Relaxed structures: Ga3AlP4

Shear strain was applied to Ga3AlP4 between [1-100] and [11-20]. The strain is the decrease of the right angle between them, in hundredths of a radian. Indices refer to the conventional cell of the ordered crystal (R3m). On the cubic axes of the simpler crystal in which Al and Ga aren't told apart, [11-20] is of the type <110> and [1-100] is of the type <211>. Only the atoms relaxed in the strained cells.

Ga3AlP4 (R3m), +2.25% shear strain between [1-100] and [11-20], relaxed in PBEsol (VASP):
8
Lattice="3.3132 -1.8878 0 -0.0433 -3.8507 0 -1.0899 1.9129 -12.5734" pbc="T T T"
Ga 2.18 -3.819 -12.572
P 0 -0.007 -11.792
Ga 0 0.006 -9.439
P 1.09 -1.921 -8.652
Al 1.09 -1.905 -6.285
P 2.18 -3.833 -5.496
Ga 2.179 -3.818 -3.136
P 0 -0.006 -2.353

Ga3AlP4 (R3m), +4.5% shear strain between [1-100] and [11-20], relaxed in PBEsol (VASP):
8
Lattice="3.2915 -1.8503 0 -0.0866 -3.8507 0 -1.0683 1.9003 -12.5734" pbc="T T T"
P 0 -0.013 -11.791
Ga 0 0.013 -9.439
P 1.069 -1.916 -8.651
Al 1.068 -1.885 -6.286
P 2.137 -3.817 -5.496
Ga 2.136 -3.785 -3.136
P 0 -0.012 -2.353
Ga 3.204 -5.686 0.001

Ga3AlP4 (R3m), +6.75% shear strain between [1-100] and [11-20], relaxed in PBEsol (VASP):
8
Lattice="3.2698 -1.8128 0 -0.13 -3.8507 0 -1.0466 1.8878 -12.5734" pbc="T T T"
P 0.001 -0.02 -11.791
Ga -0.001 0.019 -9.439
P 1.048 -1.911 -8.651
Al 1.045 -1.866 -6.286
P 2.094 -3.801 -5.496
Ga 2.092 -3.752 -3.137
P 0.001 -0.018 -2.352
Ga 3.139 -5.641 0.001
